Relaxed structures from a DFT study of interstitial Ag in SnO2 (P42/mnm)

They can include metastable forms and reference structures, such as a clean host or a free molecule. Learned potentials proposed many of the starting structures, and made any amorphous part.

A periodic cell (AgO48Sn24, charge +2, net moment 1 μB), relaxed in HSE06:
73
Lattice="9.5187 0 0 0 9.5187 0 0 0 9.6027" pbc="T T T"
Ag 2.377 0.013 0.01
Sn 9.208 0.044 0.011
O 6.357 1.467 0.01
O 1.27 1.681 0.009
O 3.302 3.327 0.01
O 8.077 3.318 0.01
Sn 4.772 4.776 0.01
Sn 9.501 4.769 0.01
O 1.452 6.217 0.01
O 6.196 6.227 0.01
O 3.484 7.864 0.009
O 7.916 8.076 0.009
Sn 5.064 9.5 0.009
O 3.864 0.95 1.533
O 0.887 8.592 1.535
Sn 7.145 2.451 1.642
O 0.933 3.919 1.631
O 5.676 3.851 1.609
O 3.821 5.626 1.631
O 8.597 5.694 1.608
Sn 7.128 7.093 1.642
O 8.56 0.95 1.661
Sn 2.399 2.53 1.654
Sn 2.354 7.015 1.654
O 5.713 8.595 1.66
Sn 0.016 0.005 3.214
Sn 4.738 0.02 3.214
O 1.484 1.463 3.164
O 6.19 1.48 3.202
O 8.057 3.32 3.23
Sn 4.781 4.766 3.235
Sn 9.491 4.778 3.236
O 6.215 6.225 3.23
O 3.269 8.082 3.164
O 8.082 8.065 3.202
O 3.324 3.315 3.253
O 1.43 6.229 3.253
O 3.799 0.909 4.81
O 8.617 0.934 4.811
Sn 2.352 2.372 4.811
Sn 7.13 2.364 4.811
O 0.905 3.828 4.811
O 5.694 3.841 4.811
O 3.849 5.717 4.811
O 8.579 5.704 4.811
Sn 2.403 7.172 4.811
Sn 7.143 7.181 4.811
O 0.955 8.635 4.811
O 5.656 8.61 4.811
Sn 0.016 0.005 6.407
Sn 4.738 0.021 6.407
O 6.19 1.481 6.42
O 3.325 3.314 6.369
O 8.058 3.319 6.393
Sn 4.782 4.765 6.387
Sn 9.492 4.779 6.387
O 1.43 6.231 6.37
O 6.215 6.224 6.392
O 8.084 8.063 6.42
O 1.485 1.462 6.458
O 3.269 8.082 6.458
O 8.56 0.949 7.961
Sn 2.4 2.53 7.968
Sn 7.145 2.451 7.98
O 0.934 3.92 7.991
O 5.677 3.851 8.014
O 3.821 5.625 7.991
O 8.596 5.692 8.014
Sn 2.356 7.015 7.969
Sn 7.128 7.093 7.98
O 5.713 8.595 7.96
O 3.868 0.952 8.087
O 0.89 8.595 8.089

A periodic cell (AgO48Sn24, charge +1), relaxed in HSE06:
73
Lattice="9.5187 0 0 0 9.5187 0 0 0 9.6027" pbc="T T T"
O 8.071 3.314 0.001
O 6.202 6.231 0.001
Ag 2.371 0.006 0.767
O 8.572 0.937 1.618
O 4.045 1.124 1.622
Sn 7.132 2.415 1.613
Sn 2.402 2.584 1.63
O 5.687 3.849 1.599
O 0.941 3.96 1.62
O 3.815 5.586 1.62
O 8.586 5.696 1.598
Sn 2.352 6.958 1.633
Sn 7.14 7.13 1.615
O 0.701 8.414 1.627
O 5.703 8.61 1.618
O 1.475 1.467 3.136
O 3.279 8.079 3.136
Sn 4.783 0.022 3.212
Sn 9.49 0.003 3.214
O 6.253 1.464 3.221
O 8.066 3.313 3.203
Sn 4.794 4.759 3.225
Sn 9.478 4.785 3.226
O 6.207 6.23 3.203
O 8.018 8.083 3.222
O 3.303 3.346 3.259
O 1.453 6.195 3.261
O 3.808 0.918 4.789
O 8.616 0.936 4.813
Sn 2.348 2.37 4.801
Sn 7.154 2.386 4.811
O 0.903 3.834 4.801
O 5.7 3.847 4.808
O 3.852 5.711 4.8
O 8.573 5.697 4.808
Sn 2.406 7.175 4.801
Sn 7.119 7.159 4.811
O 0.947 8.627 4.791
O 5.656 8.608 4.813
Sn 4.736 0.041 6.399
O 1.46 1.456 6.413
O 6.189 1.498 6.402
O 3.311 3.282 6.387
O 8.075 3.323 6.393
Sn 0.004 4.79 6.391
Sn 4.751 4.754 6.39
O 6.199 6.221 6.393
O 1.444 6.262 6.387
O 8.084 8.047 6.401
O 3.294 8.089 6.413
Sn 0.019 9.503 6.399
O 8.55 0.928 7.942
O 5.725 8.618 7.942
Sn 2.37 2.424 7.989
Sn 7.149 2.433 7.977
O 0.941 3.904 7.98
O 5.689 3.856 7.998
O 3.815 5.642 7.979
O 8.584 5.689 7.998
Sn 2.385 7.122 7.988
Sn 7.123 7.112 7.975
O 3.824 0.908 8.062
O 0.93 8.637 8.064
Sn 9.317 0.036 9.571
O 6.312 1.462 9.582
O 1.255 1.7 9.58
O 3.312 3.327 9.584
Sn 4.777 4.777 9.588
Sn 9.497 4.768 9.588
O 1.444 6.22 9.585
O 3.506 7.845 9.577
O 7.96 8.081 9.582
Sn 4.953 9.507 9.571

A periodic cell (AgO48Sn24, net moment 1 μB), relaxed in HSE06:
73
Lattice="9.5187 0 0 0 9.5187 0 0 0 9.6027" pbc="T T T"
O 8.07 3.316 0.001
O 6.203 6.228 0.001
Ag 2.375 0.01 0.78
O 8.566 0.94 1.622
O 4.051 1.131 1.63
Sn 7.13 2.413 1.614
Sn 2.404 2.581 1.63
O 5.689 3.848 1.597
O 0.941 3.957 1.62
O 3.815 5.588 1.623
O 8.585 5.697 1.599
Sn 2.35 6.961 1.631
Sn 7.143 7.133 1.615
O 0.698 8.409 1.629
O 5.708 8.605 1.62
O 1.47 1.466 3.142
O 3.283 8.079 3.142
Sn 4.784 0.022 3.213
Sn 9.488 0.004 3.213
O 6.254 1.463 3.226
O 8.065 3.318 3.203
Sn 4.794 4.758 3.225
Sn 9.479 4.786 3.225
O 6.208 6.226 3.203
O 8.017 8.083 3.226
O 3.301 3.353 3.262
O 1.454 6.19 3.263
O 3.808 0.922 4.791
O 8.614 0.937 4.817
Sn 2.347 2.37 4.801
Sn 7.157 2.387 4.811
O 0.899 3.831 4.8
O 5.703 3.845 4.807
O 3.855 5.713 4.803
O 8.571 5.7 4.809
Sn 2.408 7.175 4.801
Sn 7.116 7.158 4.811
O 0.946 8.623 4.789
O 5.658 8.607 4.815
Sn 4.735 0.043 6.4
O 1.46 1.454 6.412
O 6.188 1.5 6.4
O 3.311 3.285 6.384
O 8.074 3.328 6.393
Sn 0.003 4.792 6.39
Sn 4.751 4.752 6.39
O 6.199 6.216 6.393
O 1.444 6.259 6.384
O 8.085 8.045 6.399
O 3.296 8.091 6.412
Sn 0.02 9.501 6.4
O 8.546 0.929 7.94
O 5.729 8.618 7.937
Sn 2.37 2.423 7.988
Sn 7.15 2.432 7.976
O 0.939 3.901 7.974
O 5.692 3.854 7.997
O 3.815 5.642 7.976
O 8.581 5.691 7.998
Sn 2.386 7.122 7.988
Sn 7.123 7.113 7.976
O 3.824 0.913 8.059
O 0.931 8.632 8.057
Sn 9.322 0.04 9.571
O 6.311 1.462 9.581
O 1.25 1.7 9.573
O 3.313 3.333 9.582
Sn 4.775 4.779 9.587
Sn 9.498 4.766 9.587
O 1.442 6.212 9.581
O 3.507 7.845 9.572
O 7.962 8.083 9.58
Sn 4.949 9.504 9.57

A periodic cell (AgO48Sn24, charge +3), relaxed in DD-RSH-CAM:
73
Lattice="9.5187 0 0 0 9.5187 0 0 0 9.6027" pbc="T T T"
Sn 9.174 0.015 0.006
O 6.365 1.473 0.01
O 1.351 1.575 0.009
O 3.3 3.313 0.01
O 8.084 3.298 0.01
Sn 4.787 4.758 0.009
Sn 9.491 4.759 0.009
O 1.46 6.204 0.01
O 6.194 6.219 0.01
O 3.409 7.942 0.011
O 7.914 8.043 0.009
Ag 2.38 9.518 0.011
Sn 5.105 9.502 0.014
O 3.82 0.887 1.495
O 0.954 8.637 1.483
Sn 7.151 2.451 1.646
O 5.679 3.848 1.612
O 0.932 3.894 1.62
O 3.83 5.622 1.621
O 8.6 5.668 1.611
Sn 7.129 7.066 1.645
O 8.566 0.934 1.651
Sn 2.415 2.538 1.666
Sn 2.349 6.978 1.665
O 5.715 8.581 1.655
Sn 0.023 0.015 3.216
O 1.493 1.47 3.162
O 6.174 1.468 3.188
O 8.055 3.292 3.236
Sn 9.486 4.75 3.238
Sn 4.795 4.766 3.239
O 6.225 6.225 3.236
O 3.268 8.047 3.162
O 8.109 8.049 3.186
Sn 4.737 9.504 3.219
O 3.342 3.303 3.254
O 1.417 6.216 3.251
O 3.803 0.881 4.813
O 8.607 0.917 4.811
Sn 7.11 2.34 4.812
Sn 2.365 2.358 4.812
O 0.915 3.817 4.811
O 5.697 3.837 4.812
O 3.845 5.7 4.811
O 8.582 5.68 4.811
Sn 2.395 7.159 4.811
Sn 7.169 7.176 4.81
O 0.957 8.636 4.809
O 5.672 8.6 4.812
Sn 0.023 0.012 6.404
O 6.17 1.467 6.437
O 3.342 3.302 6.371
O 8.054 3.292 6.386
Sn 4.793 4.768 6.384
Sn 9.484 4.75 6.383
O 1.418 6.214 6.368
O 6.223 6.225 6.386
O 8.104 8.05 6.434
Sn 4.736 9.502 6.406
O 1.492 1.47 6.46
O 3.267 8.047 6.46
O 8.565 0.936 7.968
Sn 2.412 2.538 7.956
Sn 7.15 2.452 7.977
O 5.678 3.848 8.011
O 0.93 3.894 8.002
O 3.828 5.624 8.002
O 8.599 5.669 8.01
Sn 2.343 6.98 7.955
Sn 7.128 7.066 7.977
O 5.712 8.583 7.972
O 3.805 0.88 8.139
O 0.941 8.63 8.127

A periodic cell (AgO48Sn24, charge +2, net moment 1 μB), relaxed in DD-RSH-CAM:
73
Lattice="9.5187 0 0 0 9.5187 0 0 0 9.6027" pbc="T T T"
Ag 2.377 0.013 0.009
Sn 9.215 0.037 0.01
O 6.35 1.474 0.01
O 1.293 1.674 0.01
O 3.3 3.331 0.01
O 8.073 3.318 0.01
Sn 4.779 4.772 0.01
Sn 9.494 4.772 0.01
O 1.455 6.214 0.01
O 6.2 6.227 0.01
O 3.461 7.871 0.009
O 7.924 8.07 0.01
Sn 5.057 9.508 0.009
O 3.855 0.933 1.535
O 0.896 8.609 1.537
Sn 7.145 2.452 1.642
O 0.928 3.919 1.629
O 5.678 3.854 1.611
O 3.825 5.625 1.629
O 8.595 5.691 1.611
Sn 7.128 7.093 1.642
O 8.556 0.943 1.653
Sn 2.393 2.526 1.65
Sn 2.36 7.018 1.65
O 5.717 8.602 1.653
Sn 0.017 0.008 3.216
Sn 4.737 0.017 3.215
O 1.479 1.477 3.169
O 6.192 1.482 3.201
O 3.318 3.316 3.246
O 8.055 3.317 3.229
Sn 4.781 4.767 3.234
Sn 9.491 4.777 3.234
O 1.436 6.227 3.247
O 6.218 6.227 3.229
O 3.276 8.068 3.169
O 8.08 8.062 3.201
O 3.805 0.911 4.811
O 8.613 0.93 4.811
Sn 2.355 2.373 4.811
Sn 7.128 2.364 4.811
O 0.906 3.835 4.811
O 5.691 3.844 4.811
O 3.848 5.709 4.811
O 8.582 5.7 4.811
Sn 2.399 7.171 4.811
Sn 7.145 7.181 4.811
O 0.949 8.633 4.811
O 5.66 8.614 4.811
Sn 0.017 0.009 6.407
Sn 4.737 0.017 6.407
O 6.192 1.482 6.421
O 3.319 3.317 6.376
O 8.055 3.317 6.393
Sn 4.782 4.767 6.388
Sn 9.492 4.777 6.388
O 1.436 6.228 6.376
O 6.218 6.227 6.393
O 8.082 8.062 6.421
O 1.479 1.477 6.453
O 3.276 8.068 6.453
O 8.555 0.942 7.969
Sn 2.393 2.526 7.972
Sn 7.145 2.452 7.981
O 0.929 3.92 7.994
O 5.678 3.854 8.011
O 3.826 5.625 7.993
O 8.595 5.69 8.011
Sn 2.362 7.018 7.972
Sn 7.128 7.093 7.98
O 5.718 8.602 7.968
O 3.859 0.935 8.085
O 0.899 8.612 8.088

A periodic cell (AgO48Sn24, charge +1), relaxed in DD-RSH-CAM:
73
Lattice="9.5187 0 0 0 9.5187 0 0 0 9.6027" pbc="T T T"
O 8.066 3.316 -0.001
O 6.207 6.229 -0.001
Ag 2.373 0.008 0.767
O 8.57 0.934 1.611
O 4.039 1.106 1.627
Sn 7.135 2.418 1.615
Sn 2.397 2.58 1.629
O 5.686 3.85 1.6
O 0.933 3.954 1.619
O 3.822 5.591 1.619
O 8.588 5.695 1.6
Sn 2.358 6.962 1.631
Sn 7.138 7.127 1.615
O 0.71 8.433 1.632
O 5.704 8.611 1.612
O 1.476 1.474 3.14
O 3.278 8.07 3.14
Sn 4.783 0.024 3.21
Sn 9.489 0.002 3.211
O 6.255 1.468 3.22
O 8.061 3.316 3.205
Sn 4.794 4.761 3.226
Sn 9.479 4.782 3.226
O 6.212 6.228 3.204
O 8.017 8.077 3.221
O 3.298 3.349 3.252
O 1.458 6.193 3.253
O 3.818 0.921 4.792
O 8.616 0.932 4.809
Sn 2.354 2.372 4.801
Sn 7.152 2.386 4.809
O 0.902 3.837 4.801
O 5.693 3.848 4.809
O 3.853 5.708 4.801
O 8.58 5.697 4.808
Sn 2.401 7.173 4.802
Sn 7.121 7.159 4.81
O 0.936 8.623 4.793
O 5.657 8.612 4.809
Sn 4.737 0.036 6.4
O 1.462 1.461 6.41
O 6.196 1.494 6.4
O 3.303 3.288 6.391
O 8.068 3.322 6.393
Sn 0.003 4.788 6.391
Sn 4.751 4.756 6.391
O 6.205 6.223 6.392
O 1.452 6.257 6.391
O 3.292 8.084 6.41
O 8.077 8.051 6.401
Sn 0.018 9.508 6.4
O 8.551 0.927 7.95
O 5.723 8.618 7.949
Sn 2.367 2.424 7.99
Sn 7.147 2.432 7.975
O 0.93 3.901 7.981
O 5.687 3.856 7.997
O 3.825 5.644 7.98
O 8.586 5.689 7.997
Sn 2.389 7.122 7.99
Sn 7.125 7.113 7.975
O 3.836 0.91 8.06
O 0.919 8.635 8.062
Sn 9.321 0.032 9.572
O 6.312 1.466 9.584
O 1.274 1.693 9.574
O 3.305 3.333 9.59
Sn 4.78 4.775 9.587
Sn 9.493 4.77 9.588
O 1.451 6.214 9.59
O 3.485 7.854 9.571
O 7.961 8.078 9.584
Sn 4.95 9.512 9.572

A periodic cell (AgO48Sn24, net moment 1 μB), relaxed in DD-RSH-CAM:
73
Lattice="9.5187 0 0 0 9.5187 0 0 0 9.6027" pbc="T T T"
Ag 2.376 0.011 0.782
O 8.565 0.937 1.616
O 4.044 1.114 1.636
Sn 7.133 2.417 1.615
Sn 2.399 2.58 1.631
O 5.687 3.848 1.599
O 0.932 3.951 1.618
O 3.823 5.594 1.621
O 8.586 5.697 1.601
Sn 2.355 6.963 1.631
Sn 7.14 7.128 1.615
O 0.707 8.429 1.634
O 5.708 8.608 1.614
O 1.471 1.475 3.146
O 3.282 8.07 3.145
Sn 4.784 0.023 3.212
Sn 9.489 0.002 3.213
O 6.256 1.467 3.223
O 8.061 3.319 3.205
Sn 4.795 4.761 3.226
Sn 9.479 4.783 3.226
O 6.212 6.225 3.205
O 8.016 8.078 3.223
O 3.297 3.356 3.256
O 1.458 6.188 3.256
O 3.818 0.925 4.794
O 8.612 0.933 4.814
Sn 2.351 2.371 4.802
Sn 7.154 2.387 4.81
O 0.899 3.835 4.801
O 5.696 3.846 4.808
O 3.855 5.71 4.803
O 8.577 5.699 4.809
Sn 2.403 7.173 4.802
Sn 7.119 7.158 4.81
O 0.936 8.619 4.791
O 5.66 8.611 4.811
Sn 4.736 0.039 6.399
O 1.46 1.46 6.409
O 6.195 1.496 6.399
O 3.303 3.292 6.388
O 8.068 3.326 6.392
Sn 0.003 4.79 6.39
Sn 4.751 4.755 6.39
O 6.205 6.218 6.392
O 1.452 6.253 6.388
O 8.078 8.048 6.399
O 3.295 8.085 6.409
Sn 0.019 9.506 6.399
O 8.546 0.928 7.946
O 5.727 8.617 7.943
Sn 2.368 2.422 7.988
Sn 7.147 2.431 7.975
O 0.93 3.898 7.976
O 5.689 3.854 7.995
O 3.825 5.645 7.978
O 8.584 5.69 7.997
Sn 2.388 7.122 7.988
Sn 7.126 7.113 7.975
O 3.835 0.915 8.056
O 0.92 8.63 8.054
Sn 9.325 0.035 9.571
O 6.309 1.466 9.583
O 1.271 1.69 9.567
O 3.306 3.338 9.587
O 8.066 3.318 9.601
Sn 4.78 4.776 9.587
Sn 9.493 4.769 9.586
O 1.449 6.207 9.587
O 6.207 6.227 9.601
O 3.486 7.855 9.566
O 7.963 8.079 9.582
Sn 4.947 9.508 9.57

A periodic cell (AgO48Sn24, charge +1), relaxed in HSE06:
73
Lattice="9.5187 0 0 0 9.5187 0 0 0 9.6027" pbc="T T T"
Sn 9.333 0.01 0.031
O 6.317 1.437 0.02
O 1.253 1.676 0.03
O 3.314 3.302 0.017
Sn 4.783 4.749 0.015
Sn 9.5 4.742 0.015
O 1.45 6.189 0.017
O 6.21 6.203 -0.001
O 3.506 7.815 0.027
O 7.966 8.056 0.02
Sn 4.952 9.484 0.03
O 3.833 0.885 1.541
O 0.931 8.607 1.542
Sn 2.373 2.394 1.613
Sn 7.155 2.407 1.627
O 5.693 3.828 1.606
O 0.943 3.875 1.623
O 3.821 5.617 1.622
O 8.589 5.665 1.605
Sn 2.39 7.098 1.614
Sn 7.129 7.086 1.628
O 8.553 0.901 1.659
O 5.728 8.591 1.658
Sn 4.739 0.016 3.202
O 1.465 1.429 3.19
O 6.197 1.47 3.201
O 3.312 3.258 3.215
O 8.078 3.299 3.211
Sn 4.753 4.729 3.212
Sn 0.011 4.764 3.212
O 1.452 6.235 3.216
O 6.204 6.194 3.212
O 8.086 8.022 3.202
O 3.3 8.063 3.19
Sn 0.025 9.476 3.202
O 3.815 0.895 4.812
O 8.623 0.909 4.79
Sn 2.353 2.344 4.8
Sn 7.16 2.358 4.793
O 0.907 3.808 4.803
O 5.703 3.818 4.793
O 3.857 5.684 4.803
O 8.579 5.674 4.793
Sn 2.412 7.15 4.802
Sn 7.124 7.135 4.794
O 0.949 8.598 4.813
O 5.661 8.585 4.79
O 3.304 3.325 6.344
O 1.458 6.17 6.345
O 6.261 1.435 6.381
O 8.07 3.29 6.399
Sn 4.8 4.734 6.377
Sn 9.482 4.76 6.377
O 6.213 6.203 6.398
O 8.025 8.057 6.382
Sn 4.787 9.515 6.392
Sn 9.498 9.496 6.392
O 1.48 1.443 6.463
O 3.285 8.05 6.464
O 8.575 0.91 7.987
O 4.061 1.107 7.973
Sn 7.139 2.39 7.988
Sn 2.405 2.553 7.972
O 5.692 3.822 8.004
O 0.943 3.93 7.983
O 3.82 5.562 7.984
O 8.591 5.671 8.005
Sn 2.36 6.942 7.973
Sn 7.144 7.103 7.987
O 0.709 8.392 7.978
O 5.707 8.581 7.988
Ag 2.387 9.511 8.833
O 8.074 3.29 9.602
